Relaxed structures: Ti5Pt3Ni2Ge5

One point defect at a time was put into Ti5Pt3Ni2Ge5: Ti vacancy (site 2 of 3); Ti vacancy (site 3 of 3); Ge vacancy (site 3 of 3). The perfect cell has 30 atoms. Its lattice was held, and the atoms relaxed.

A neutral Ti vacancy (site 2 of 3) in Ti5Pt3Ni2Ge5 (C2), 30-atom cell, relaxed in r2SCAN:
29
Lattice="6.498 -2.9127 0.0189 0.0189 2.9127 6.527 -6.4791 -5.8254 6.508" pbc="T T T"
Ge 3.853 -2.925 1.22
Pt -0.674 -1.488 1.916
Ti 1.316 -2.947 2.531
Ge 1.325 0.09 2.544
Pt 3.25 -1.472 3.267
Ti -1.282 -0.023 3.917
Ge -1.349 -2.888 3.954
Pt 0.691 1.542 4.536
Pt 0.641 -4.357 4.576
Ti -3.895 -2.937 5.324
Ge 2.654 -2.924 5.282
Ti 2.654 0.035 5.257
Ni -1.918 -1.482 5.866
Ti 0.041 -2.871 6.539
Ge 0.014 -0.069 6.487
Ti 0.053 -8.592 6.552
Ge 0.039 -5.889 6.586
Ni -4.473 -4.387 7.127
Ni 1.959 -1.443 7.128
Ti 3.849 -2.951 7.741
Ti -2.585 -5.827 7.784
Ge -2.612 -2.924 7.787
Pt -0.556 -4.395 8.545
Ge 1.359 -2.821 9.067
Pt -3.302 -1.514 9.792
Ge -1.316 -5.788 10.537
Ti -1.295 -2.986 10.551
Ge -3.797 -2.92 11.862
Ni -1.912 -4.364 12.436

A neutral Ti vacancy (site 2 of 3) in Ti5Pt3Ni2Ge5 (C2), 30-atom cell, relaxed in PBEsol:
29
Lattice="6.4669 -2.8988 0.0206 0.0206 2.8988 6.4978 -6.4463 -5.7976 6.4772" pbc="T T T"
Ge 3.832 -2.912 1.217
Pt -0.671 -1.48 1.906
Ti 1.31 -2.934 2.517
Ge 1.318 0.088 2.531
Pt 3.233 -1.465 3.255
Ge -1.347 -2.879 3.933
Ti -1.273 -0.022 3.903
Pt 0.695 1.542 4.51
Pt 0.639 -4.338 4.554
Ti 2.642 0.037 5.236
Ti -3.873 -2.918 5.296
Ge 2.644 -2.911 5.261
Ni -1.906 -1.474 5.836
Ti 0.05 -8.552 6.524
Ti 0.042 -2.856 6.509
Ge 0.017 -0.068 6.454
Ge 0.041 -5.862 6.554
Ni -4.453 -4.354 7.107
Ni 1.953 -1.435 7.094
Ge -2.589 -2.913 7.744
Ti 3.832 -2.94 7.709
Ti -2.567 -5.797 7.754
Pt -0.548 -4.38 8.507
Ge 1.356 -2.808 9.024
Pt -3.294 -1.52 9.745
Ge -1.308 -5.758 10.495
Ti -1.289 -2.973 10.5
Ge -3.775 -2.901 11.817
Ni -1.899 -4.342 12.385

A neutral Ti vacancy (site 3 of 3) in Ti5Pt3Ni2Ge5 (C2), 30-atom cell, relaxed in r2SCAN:
29
Lattice="6.498 -2.9127 0.0189 0.0189 2.9127 6.527 -6.4791 -5.8254 6.508" pbc="T T T"
Ge 3.804 -2.886 1.164
Pt -0.719 -1.413 1.941
Ge 1.31 0.037 2.49
Ti 1.28 -2.914 2.551
Pt 3.218 -1.404 3.347
Ge -1.322 -2.864 3.977
Ti -1.318 -0.055 4.02
Pt 0.672 -4.363 4.568
Pt 0.777 1.357 4.59
Ti -3.846 -2.916 5.272
Ge 2.646 -2.919 5.314
Ni -1.948 -1.46 5.89
Ti 0.051 -8.676 6.513
Ge 0.052 -5.906 6.532
Ti 0.009 -2.836 6.517
Ge -0.023 -0.074 6.548
Ni -4.501 -4.367 7.141
Ni 1.923 -1.425 7.158
Ti -2.599 -5.825 7.744
Ge -2.588 -2.913 7.746
Ti 3.847 -2.885 7.763
Pt -0.616 -4.403 8.499
Ti -5.1 -2.986 9.062
Ge 1.339 -2.864 9.067
Pt -3.217 -1.455 9.77
Ge -1.281 -5.822 10.539
Ti -1.28 -2.967 10.513
Ge -3.807 -2.924 11.809
Ni -1.844 -4.339 12.424

A neutral Ti vacancy (site 3 of 3) in Ti5Pt3Ni2Ge5 (C2), 30-atom cell, relaxed in PBEsol:
29
Lattice="6.4669 -2.8988 0.0206 0.0206 2.8988 6.4978 -6.4463 -5.7976 6.4772" pbc="T T T"
Ge 3.781 -2.867 1.167
Pt -0.718 -1.406 1.934
Ti 1.276 -2.901 2.541
Ge 1.302 0.036 2.473
Pt 3.201 -1.388 3.336
Ge -1.314 -2.846 3.964
Ti -1.312 -0.048 4.003
Pt 0.669 -4.342 4.551
Pt 0.787 1.345 4.565
Ti -3.826 -2.899 5.246
Ge 2.634 -2.893 5.298
Ni -1.939 -1.45 5.867
Ti 0.054 -8.645 6.477
Ge 0.049 -5.882 6.499
Ti 0.012 -2.819 6.493
Ge -0.014 -0.076 6.517
Ni -4.479 -4.345 7.101
Ni 1.919 -1.42 7.137
Ti -2.591 -5.795 7.707
Ge -2.575 -2.9 7.708
Ti 3.828 -2.871 7.732
Pt -0.612 -4.386 8.458
Ti -5.072 -2.975 9.014
Ge 1.335 -2.849 9.029
Pt -3.198 -1.45 9.727
Ge -1.258 -5.797 10.494
Ti -1.271 -2.953 10.459
Ge -3.78 -2.91 11.756
Ni -1.845 -4.33 12.362

A neutral Ge vacancy (site 3 of 3) in Ti5Pt3Ni2Ge5 (C2), 30-atom cell, spin-polarized, relaxed in r2SCAN:
29
Lattice="6.498 -2.9127 0.0189 0.0189 2.9127 6.527 -6.4791 -5.8254 6.508" pbc="T T T"
Ge 3.871 -2.903 1.207
Pt -0.632 -1.442 1.881
Ti 1.324 -2.96 2.509
Ge 1.345 0.024 2.555
Pt 3.27 -1.474 3.26
Ge -1.301 -2.886 3.943
Ti -1.302 -0.093 3.936
Pt 0.672 -4.347 4.579
Pt 0.639 1.434 4.649
Ti -3.863 -2.918 5.279
Ge 2.653 -2.906 5.287
Ti 2.645 -0.021 5.312
Ni -2.006 -1.513 5.828
Ti 0.013 -8.558 6.529
Ge 0.023 -5.854 6.537
Ti 0.025 -2.763 6.528
Ni -4.527 -4.342 7.182
Ni 2.072 -1.512 7.189
Ti 3.92 -2.946 7.747
Ti -2.606 -5.814 7.763
Ge -2.609 -2.911 7.755
Pt -0.629 -4.363 8.49
Ti -5.185 -2.993 9.132
Ge 1.351 -2.866 9.072
Pt -3.238 -1.479 9.791
Ge -1.319 -5.783 10.536
Ti -1.282 -2.942 10.505
Ge -3.844 -2.915 11.855
Ni -1.927 -4.334 12.41

A neutral Ge vacancy (site 3 of 3) in Ti5Pt3Ni2Ge5 (C2), 30-atom cell, spin-polarized, relaxed in PBEsol:
29
Lattice="6.4669 -2.8988 0.0206 0.0206 2.8988 6.4978 -6.4463 -5.7976 6.4772" pbc="T T T"
Ge 3.854 -2.889 1.199
Pt -0.627 -1.447 1.862
Ti 1.321 -2.948 2.503
Ge 1.338 0.023 2.541
Pt 3.257 -1.469 3.244
Ge -1.293 -2.872 3.926
Ti -1.294 -0.098 3.906
Pt 0.672 -4.326 4.563
Pt 0.634 1.418 4.633
Ti -3.839 -2.901 5.257
Ge 2.645 -2.89 5.265
Ti 2.637 -0.022 5.289
Ni -1.985 -1.496 5.806
Ti 0.016 -8.517 6.497
Ge 0.026 -5.827 6.51
Ti 0.026 -2.75 6.5
Ni -4.503 -4.321 7.149
Ni 2.052 -1.496 7.155
Ti -2.592 -5.785 7.727
Ge -2.595 -2.894 7.719
Ti 3.891 -2.929 7.712
Pt -0.625 -4.341 8.453
Ge 1.346 -2.851 9.033
Ti -5.16 -2.981 9.093
Pt -3.221 -1.472 9.748
Ge -1.309 -5.756 10.49
Ti -1.273 -2.927 10.461
Ge -3.824 -2.902 11.801
Ni -1.913 -4.312 12.354
